Ba3SrCa4Sn4 (Pm)

This crystal was built from BaCaSn (Pnma) by replacing 25% of the Ba by Sr in an ordered pattern.

Structure relaxed by HSE06 in the program VASP. Relaxed separately: r2SCAN (VASP), the machine-learned potential PET-MAD-S 1.6 and PBEsol (VASP).

Computing times, on virtual CPUs of a shared AMD EPYC server
Method | k-points | One run
HSE06 (VASP) | 2×3×2 | 9 min on 16 CPUs
PBEsol (VASP) | 3×5×3 | 5.1 min on 2 CPUs
r2SCAN (VASP) | 3×5×3 | 4.8 min on 4 CPUs
PET-MAD-S 1.6 | n/a | under 1 s on 1 CPU
One run is the wall time to compute the 12-atom cell from scratch, at fixed geometry with those k-points, plus any analysis of its bands, orbitals and charges, which differs between methods. Semilocal runs correct the energies, forces and stresses of HSE06 (VASP) for a coarse k-mesh, and a single run's time leaves them out.

The HSE06 k-mesh is coarse, which can put its gap about 0.1 eV off.

The crystal is monoclinic (Pm). Its primitive cell in extended XYZ format, in Å:
12
Lattice="8.7884 0 -0.0173 0 5.2799 0 -0.0188 0 9.7298" pbc="T T T"
Ca 5.633 1.32 0.655
Ca 3.104 3.96 9.013
Ca 7.492 3.96 5.553
Ca 1.301 1.32 4.188
Sn 6.777 1.32 3.824
Sn 2.022 3.96 5.925
Sn 6.337 3.96 8.629
Sn 2.38 1.32 1.055
Sr 4.588 1.32 6.611
Ba 4.22 3.96 3.11
Ba 8.598 3.96 1.766
Ba 0.166 1.32 7.946

Property | HSE06 | r2SCAN | PET-MAD-S 1.6 | PBEsol
Band gap (eV) | 0.64 | 0.53 | n/a | 0.23
Formation energy (eV/atom) | −0.759 | −0.819 | −0.834 | −0.717
Volume per atom (Å³) | 37.62 | 37.42 | 37.26 | 35.91
Bulk modulus (GPa) | n/a | n/a | 30 | n/a
Harmonic-mean electron mass (m_e) | n/a | 0.264 | n/a | n/a
Harmonic-mean hole mass (m_e) | n/a | 0.43 | n/a | n/a

In HSE06 the gap is nearly direct.

At 0 K, PET-MAD-S 1.6 finds no imaginary vibration in a supercell of 48 atoms.